Relaxed structures: Al3P2As

Biaxial strain was applied to Al3P2As in the (001) plane. Positive strain is tensile. The atoms and the rest of the lattice relaxed, so that the only stress is the imposed one.

Al3P2As (I-4m2), relaxed in r2SCAN (VASP):
{"group": "I-4m2", "cell": {"a": 3.917, "c": 16.612}, "sites": [["Al", "2b", 0, 0, 0.5], ["Al", "4e", 0, 0, 0.1628], ["As", "2c", 0, 0.5, 0.25], ["P", "4f", 0, 0.5, 0.5814]]}

Al3P2As (I-4m2), relaxed in SCAN (GPAW):
{"group": "I-4m2", "cell": {"a": 3.916, "c": 16.606}, "sites": [["Al", "2b", 0, 0, 0.5], ["Al", "4e", 0, 0, 0.1629], ["As", "2c", 0, 0.5, 0.25], ["P", "4f", 0, 0.5, 0.5814]]}

Al3P2As (I-4m2), relaxed in HSE06 (VASP):
{"group": "I-4m2", "cell": {"a": 3.916, "c": 16.612}, "sites": [["Al", "2b", 0, 0, 0.5], ["Al", "4e", 0, 0, 0.1628], ["As", "2c", 0, 0.5, 0.25], ["P", "4f", 0, 0.5, 0.5814]]}

Al3P2As (I-4m2), +0.5% biaxial strain in the (001) plane, relaxed in r2SCAN (VASP):
{"group": "I-4m2", "cell": {"a": 3.937, "c": 16.531}, "sites": [["Al", "2b", 0, 0, 0.5], ["Al", "4e", 0, 0, 0.1628], ["As", "2c", 0, 0.5, 0.25], ["P", "4f", 0, 0.5, 0.5814]]}

Al3P2As (I-4m2), +0.5% biaxial strain in the (001) plane, relaxed in PBEsol (GPAW):
{"group": "I-4m2", "cell": {"a": 3.941, "c": 16.536}, "sites": [["Al", "2b", 0, 0, 0.5], ["Al", "4e", 0, 0, 0.1627], ["As", "2c", 0, 0.5, 0.25], ["P", "4f", 0, 0.5, 0.5813]]}

Al3P2As (I-4m2), +0.5% biaxial strain in the (001) plane, relaxed in SCAN (GPAW):
{"group": "I-4m2", "cell": {"a": 3.936, "c": 16.525}, "sites": [["Al", "2b", 0, 0, 0.5], ["Al", "4e", 0, 0, 0.1628], ["As", "2c", 0, 0.5, 0.25], ["P", "4f", 0, 0.5, 0.5814]]}

Al3P2As (I-4m2), +0.5% biaxial strain in the (001) plane, relaxed in HSE06 (VASP):
{"group": "I-4m2", "cell": {"a": 3.935, "c": 16.532}, "sites": [["Al", "2b", 0, 0, 0.5], ["Al", "4e", 0, 0, 0.1628], ["As", "2c", 0, 0.5, 0.25], ["P", "4f", 0, 0.5, 0.5814]]}

Al3P2As (I-4m2), +0.5% biaxial strain in the (001) plane, relaxed in LDA (SIESTA):
{"group": "I-4m2", "cell": {"a": 3.918, "c": 16.443}, "sites": [["Al", "2b", 0, 0, 0.5], ["Al", "4e", 0, 0, 0.1628], ["As", "2c", 0, 0.5, 0.25], ["P", "4f", 0, 0.5, 0.5813]]}

Al3P2As (I-4m2), +1% biaxial strain in the (001) plane, relaxed in r2SCAN (VASP):
{"group": "I-4m2", "cell": {"a": 3.957, "c": 16.449}, "sites": [["Al", "2b", 0, 0, 0.5], ["Al", "4e", 0, 0, 0.1628], ["As", "2c", 0, 0.5, 0.25], ["P", "4f", 0, 0.5, 0.5813]]}

Al3P2As (I-4m2), +1% biaxial strain in the (001) plane, relaxed in PBEsol (GPAW):
{"group": "I-4m2", "cell": {"a": 3.961, "c": 16.449}, "sites": [["Al", "2b", 0, 0, 0.5], ["Al", "4e", 0, 0, 0.1626], ["As", "2c", 0, 0.5, 0.25], ["P", "4f", 0, 0.5, 0.5813]]}

Al3P2As (I-4m2), +1% biaxial strain in the (001) plane, relaxed in SCAN (GPAW):
{"group": "I-4m2", "cell": {"a": 3.955, "c": 16.443}, "sites": [["Al", "2b", 0, 0, 0.5], ["Al", "4e", 0, 0, 0.1628], ["As", "2c", 0, 0.5, 0.25], ["P", "4f", 0, 0.5, 0.5814]]}

Al3P2As (I-4m2), +1% biaxial strain in the (001) plane, relaxed in HSE06 (VASP):
{"group": "I-4m2", "cell": {"a": 3.955, "c": 16.45}, "sites": [["Al", "2b", 0, 0, 0.5], ["Al", "4e", 0, 0, 0.1628], ["As", "2c", 0, 0.5, 0.25], ["P", "4f", 0, 0.5, 0.5813]]}

Al3P2As (I-4m2), +1% biaxial strain in the (001) plane, relaxed in LDA (SIESTA):
{"group": "I-4m2", "cell": {"a": 3.938, "c": 16.357}, "sites": [["Al", "2b", 0, 0, 0.5], ["Al", "4e", 0, 0, 0.1627], ["As", "2c", 0, 0.5, 0.25], ["P", "4f", 0, 0.5, 0.5813]]}

Al3P2As (I-4m2), +1.5% biaxial strain in the (001) plane, relaxed in r2SCAN (VASP):
{"group": "I-4m2", "cell": {"a": 3.976, "c": 16.366}, "sites": [["Al", "2b", 0, 0, 0.5], ["Al", "4e", 0, 0, 0.1628], ["As", "2c", 0, 0.5, 0.25], ["P", "4f", 0, 0.5, 0.5813]]}

Al3P2As (I-4m2), +1.5% biaxial strain in the (001) plane, relaxed in PBEsol (GPAW):
{"group": "I-4m2", "cell": {"a": 3.98, "c": 16.36}, "sites": [["Al", "2b", 0, 0, 0.5], ["Al", "4e", 0, 0, 0.1626], ["As", "2c", 0, 0.5, 0.25], ["P", "4f", 0, 0.5, 0.5812]]}

Al3P2As (I-4m2), +1.5% biaxial strain in the (001) plane, relaxed in SCAN (GPAW):
{"group": "I-4m2", "cell": {"a": 3.975, "c": 16.36}, "sites": [["Al", "2b", 0, 0, 0.5], ["Al", "4e", 0, 0, 0.1628], ["As", "2c", 0, 0.5, 0.25], ["P", "4f", 0, 0.5, 0.5813]]}

Al3P2As (I-4m2), +1.5% biaxial strain in the (001) plane, relaxed in HSE06 (VASP):
{"group": "I-4m2", "cell": {"a": 3.975, "c": 16.367}, "sites": [["Al", "2b", 0, 0, 0.5], ["Al", "4e", 0, 0, 0.1627], ["As", "2c", 0, 0.5, 0.25], ["P", "4f", 0, 0.5, 0.5813]]}

Al3P2As (I-4m2), +1.5% biaxial strain in the (001) plane, relaxed in LDA (SIESTA):
{"group": "I-4m2", "cell": {"a": 3.957, "c": 16.27}, "sites": [["Al", "2b", 0, 0, 0.5], ["Al", "4e", 0, 0, 0.1627], ["As", "2c", 0, 0.5, 0.25], ["P", "4f", 0, 0.5, 0.5813]]}

Al3P2As (I-4m2), +1.5% biaxial strain in the (001) plane, other dimensions held, relaxed in r2SCAN (VASP):
{"group": "I-4m2", "cell": {"a": 3.976, "c": 16.612}, "sites": [["Al", "2b", 0, 0, 0.5], ["Al", "4e", 0, 0, 0.1628], ["As", "2c", 0, 0.5, 0.25], ["P", "4f", 0, 0.5, 0.5814]]}

Al3P2As (I-4m2), +1.5% biaxial strain in the (001) plane, other dimensions held, relaxed in PBEsol (GPAW):
{"group": "I-4m2", "cell": {"a": 3.98, "c": 16.623}, "sites": [["Al", "2b", 0, 0, 0.5], ["Al", "4e", 0, 0, 0.1627], ["As", "2c", 0, 0.5, 0.25], ["P", "4f", 0, 0.5, 0.5813]]}

Al3P2As (I-4m2), +1.5% biaxial strain in the (001) plane, other dimensions held, relaxed in SCAN (GPAW):
{"group": "I-4m2", "cell": {"a": 3.975, "c": 16.605}, "sites": [["Al", "2b", 0, 0, 0.5], ["Al", "4e", 0, 0, 0.1628], ["As", "2c", 0, 0.5, 0.25], ["P", "4f", 0, 0.5, 0.5814]]}

Al3P2As (I-4m2), +1.5% biaxial strain in the (001) plane, other dimensions held, relaxed in HSE06 (VASP):
{"group": "I-4m2", "cell": {"a": 3.975, "c": 16.612}, "sites": [["Al", "2b", 0, 0, 0.5], ["Al", "4e", 0, 0, 0.1628], ["As", "2c", 0, 0.5, 0.25], ["P", "4f", 0, 0.5, 0.5814]]}

Al3P2As (I-4m2), +1.5% biaxial strain in the (001) plane, other dimensions held, relaxed in LDA (SIESTA):
{"group": "I-4m2", "cell": {"a": 3.957, "c": 16.527}, "sites": [["Al", "2b", 0, 0, 0.5], ["Al", "4e", 0, 0, 0.1628], ["As", "2c", 0, 0.5, 0.25], ["P", "4f", 0, 0.5, 0.5813]]}
